Relaxed structures: Ta2Se3

A uniaxial stress strained Ta2Se3 along [100]. Positive strain is tensile. The atoms and the rest of the lattice relaxed, so that the only stress is the imposed one.

Ta2Se3 (P21/m), +0.5% uniaxial strain along [100], relaxed in r2SCAN:
{"group": "P2_1/m", "cell": {"a": 6.644, "b": 3.423, "c": 9.269, "beta": 104.62}, "sites": [["Se", "2e", 0.0345, 0.25, 0.3417], ["Se", "2e", 0.2703, 0.25, 0.9869], ["Se", "2e", 0.4757, 0.25, 0.7049], ["Ta", "2e", 0.1142, 0.75, 0.1329], ["Ta", "2e", 0.325, 0.75, 0.5006]]}

Ta2Se3 (P21/m), +0.5% uniaxial strain along [100], relaxed in PBEsol:
{"group": "P2_1/m", "cell": {"a": 6.542, "b": 3.357, "c": 9.105, "beta": 103.89}, "sites": [["Se", "2e", 0.0229, 0.25, 0.3433], ["Se", "2e", 0.275, 0.25, 0.9844], ["Se", "2e", 0.4794, 0.25, 0.7078], ["Ta", "2e", 0.1129, 0.75, 0.1357], ["Ta", "2e", 0.3172, 0.75, 0.5017]]}

Ta2Se3 (P21/m), +0.5% uniaxial strain along [100], relaxed in HSE06:
{"group": "P2_1/m", "cell": {"a": 6.605, "b": 3.398, "c": 9.201, "beta": 104.33}, "sites": [["Se", "2e", 0.0306, 0.25, 0.3426], ["Se", "2e", 0.2722, 0.25, 0.9865], ["Se", "2e", 0.4772, 0.25, 0.7063], ["Ta", "2e", 0.1129, 0.75, 0.1333], ["Ta", "2e", 0.3235, 0.75, 0.5015]]}

Ta2Se3 (P21/m), +1% uniaxial strain along [100], relaxed in r2SCAN:
{"group": "P2_1/m", "cell": {"a": 6.677, "b": 3.421, "c": 9.269, "beta": 104.81}, "sites": [["Se", "2e", 0.0358, 0.25, 0.3415], ["Se", "2e", 0.2693, 0.25, 0.9863], ["Se", "2e", 0.4758, 0.25, 0.705], ["Ta", "2e", 0.1145, 0.75, 0.1327], ["Ta", "2e", 0.3257, 0.75, 0.5001]]}

Ta2Se3 (P21/m), +1% uniaxial strain along [100], relaxed in PBEsol:
{"group": "P2_1/m", "cell": {"a": 6.575, "b": 3.355, "c": 9.092, "beta": 104.01}, "sites": [["Se", "2e", 0.0235, 0.25, 0.3436], ["Se", "2e", 0.2738, 0.25, 0.9838], ["Se", "2e", 0.48, 0.25, 0.708], ["Ta", "2e", 0.1131, 0.75, 0.1357], ["Ta", "2e", 0.3175, 0.75, 0.5015]]}

Ta2Se3 (P21/m), +1% uniaxial strain along [100], relaxed in HSE06:
{"group": "P2_1/m", "cell": {"a": 6.638, "b": 3.395, "c": 9.199, "beta": 104.49}, "sites": [["Se", "2e", 0.0316, 0.25, 0.3426], ["Se", "2e", 0.2711, 0.25, 0.9859], ["Se", "2e", 0.4776, 0.25, 0.7064], ["Ta", "2e", 0.1131, 0.75, 0.1332], ["Ta", "2e", 0.3241, 0.75, 0.5011]]}

Ta2Se3 (P21/m), +1.5% uniaxial strain along [100], relaxed in r2SCAN:
{"group": "P2_1/m", "cell": {"a": 6.711, "b": 3.419, "c": 9.271, "beta": 105.03}, "sites": [["Se", "2e", 0.0372, 0.25, 0.3413], ["Se", "2e", 0.2681, 0.25, 0.9858], ["Se", "2e", 0.4758, 0.25, 0.705], ["Ta", "2e", 0.1149, 0.75, 0.1325], ["Ta", "2e", 0.3265, 0.75, 0.4995]]}

Ta2Se3 (P21/m), +1.5% uniaxial strain along [100], relaxed in PBEsol:
{"group": "P2_1/m", "cell": {"a": 6.607, "b": 3.354, "c": 9.081, "beta": 104.12}, "sites": [["Se", "2e", 0.0243, 0.25, 0.3438], ["Se", "2e", 0.2725, 0.25, 0.9832], ["Se", "2e", 0.4806, 0.25, 0.7082], ["Ta", "2e", 0.1132, 0.75, 0.1357], ["Ta", "2e", 0.3179, 0.75, 0.5013]]}

Ta2Se3 (P21/m), +1.5% uniaxial strain along [100], relaxed in HSE06:
{"group": "P2_1/m", "cell": {"a": 6.671, "b": 3.392, "c": 9.198, "beta": 104.65}, "sites": [["Se", "2e", 0.0327, 0.25, 0.3425], ["Se", "2e", 0.27, 0.25, 0.9853], ["Se", "2e", 0.478, 0.25, 0.7065], ["Ta", "2e", 0.1134, 0.75, 0.133], ["Ta", "2e", 0.3246, 0.75, 0.5007]]}

Ta2Se3 (P21/m), +1.5% uniaxial strain along [100], other dimensions held, relaxed in r2SCAN:
{"group": "P2_1/m", "cell": {"a": 6.71, "b": 3.426, "c": 9.278, "beta": 104.64}, "sites": [["Se", "2e", 0.038, 0.25, 0.3419], ["Se", "2e", 0.2675, 0.25, 0.9855], ["Se", "2e", 0.4763, 0.25, 0.7051], ["Ta", "2e", 0.1146, 0.75, 0.1325], ["Ta", "2e", 0.3269, 0.75, 0.5004]]}

Ta2Se3 (P21/m), +1.5% uniaxial strain along [100], other dimensions held, relaxed in PBEsol:
{"group": "P2_1/m", "cell": {"a": 6.607, "b": 3.358, "c": 9.126, "beta": 103.98}, "sites": [["Se", "2e", 0.0253, 0.25, 0.3438], ["Se", "2e", 0.2721, 0.25, 0.9835], ["Se", "2e", 0.4807, 0.25, 0.7076], ["Ta", "2e", 0.1132, 0.75, 0.1356], ["Ta", "2e", 0.3184, 0.75, 0.5015]]}

Ta2Se3 (P21/m), +1.5% uniaxial strain along [100], other dimensions held, relaxed in HSE06:
{"group": "P2_1/m", "cell": {"a": 6.671, "b": 3.402, "c": 9.209, "beta": 104.39}, "sites": [["Se", "2e", 0.0338, 0.25, 0.3428], ["Se", "2e", 0.2695, 0.25, 0.9853], ["Se", "2e", 0.478, 0.25, 0.7064], ["Ta", "2e", 0.1133, 0.75, 0.133], ["Ta", "2e", 0.3252, 0.75, 0.5013]]}
